Computed properties of Li4AgAlSn2 (C2/m)

This crystal was modelled from Na4AgAlSn2 (C2/m; itself made from Na2HgPb by substitution) by replacing Na by Li.

VASP relaxed the cell in PBEsol, with PBE PAW potentials (Li_sv, Al, Ag, Sn_d), a 520 eV cutoff, Gaussian smearing of 0.1 eV. A copy was also relaxed with the machine-learned potential PET-OMAD-S.

Computing times, on virtual CPUs of a shared server
Method | k-points | One run
PBEsol (VASP) | 6×6×7 | 2 min on 2 CPUs
PET-OMAD-S | n/a | under 1 s on 1 CPU
One run is the wall time to compute the 8-atom cell from scratch, at fixed geometry with those k-points, plus any analysis of its bands, orbitals and charges, which differs between methods.

The density of states is a broadened average over interpolated bands, and can be 20% or more from the value at the Fermi level itself.

The crystal is monoclinic (C2/m). Its primitive cell in POSCAR format:
Li4AgAlSn2
1.0
0.0172 4.1322 -3.5488
0.0172 -4.1322 -3.5488
-5.1707 0 0.2208
Li Al Ag Sn
4 1 1 2
Direct
0.491 0.863 0.2324
0.137 0.509 0.7676
0.509 0.137 0.7676
0.863 0.491 0.2324
0 0 0.5
0 0 0
0.3453 0.3453 0.2744
0.6547 0.6547 0.7256

Formation energy (eV/atom): PBEsol gives −0.271, PET-OMAD-S gives −0.257
Volume per atom (Å³): PBEsol gives 18.95, PET-OMAD-S gives 18.98
Bulk modulus (GPa): PET-OMAD-S gives 35
Density of states at E_F (states/eV per atom): PBEsol gives 0.25

It has no band gap in PBEsol. Local-orbital revPBE in the program SIESTA disagrees on the volume per atom, giving 20.44 Å³.

At 0 K, PET-OMAD-S finds a vibration that is very soft or unstable.